Triclinic Al4In2WO12 from first principles

Al4In2WO12 was modelled from Ga6WO12 (R-3; itself made from In6WO12 by substitution) by replacing Ga by Al, then replacing 33.3% of the Al by In in an ordered pattern.

The geometry is from r2SCAN (VASP, 520 eV cutoff). Single-point runs followed with the hybrid PBE0 (VASP). Values from PBEsol (VASP) follow a separate relaxation.

Computing times, on virtual CPUs of a shared Intel Xeon server
Method | k-points | One run
r2SCAN (VASP) | 4×4×4 | not given
r2SCAN (GPAW) | 4×4×4 | 25 min on 8 CPUs
PBEsol (VASP) | 4×4×4 | not given
TPSS (VASP) | 4×4×4 | not given
PBE0 (VASP) | 2×2×2 | not given
One run is the wall time to compute the 19-atom cell from scratch, at fixed geometry with those k-points, plus any analysis of its bands, orbitals and charges, which differs between methods.

Spin-orbit coupling is left out of the properties listed below, though the crystal holds W.

The crystal is triclinic (P1). Its primitive cell in extended XYZ format, in Å:
19
Lattice="4.6976 2.5803 3.125 -4.3588 2.4293 2.7108 0.0363 -4.9932 2.8983" pbc="T T T"
O -0.358 -1.638 5.608
O -0.902 1.682 5.177
O 2.257 0.023 5.514
O 1.005 1.464 3.361
O 1.014 -1.371 3.438
O -1.522 -0.195 3.36
O 4.13 1.34 4.359
O 2.977 -2.456 5.083
O 1.133 3.783 4.695
O -3.872 -0.998 4.619
O -2.645 2.543 3.636
O -0.708 -3.576 4.088
Al -0.703 -1.99 2.918
Al -0.894 1.609 3.14
Al 1.874 0.061 2.75
Al 1.42 -1.574 5.704
In 1.191 1.813 5.622
In -1.893 -0.35 5.536
W 4.57 2.557 3.123

At 0 K, the machine-learned potential MACE-MPA-0+D3(BJ) finds no imaginary vibration at the zone centre. Its r2SCAN energy of mixing from Al6WO12 and In6WO12 in the R-3 structure is +41 meV/atom.

Method | Band gap (eV) | Formation energy (eV/atom) | Volume per atom (Å³) | Harmonic-mean hole mass (m_e)
r2SCAN | 3.22 | −2.624 | 10.38 | 1.57
PBE0 | 5.07 | n/a | n/a | n/a
PBEsol | 2.88 | −2.442 | 10.27 | n/a

In r2SCAN the gap is nearly direct; the valence edge is mainly O p; the conduction edge is mainly W d.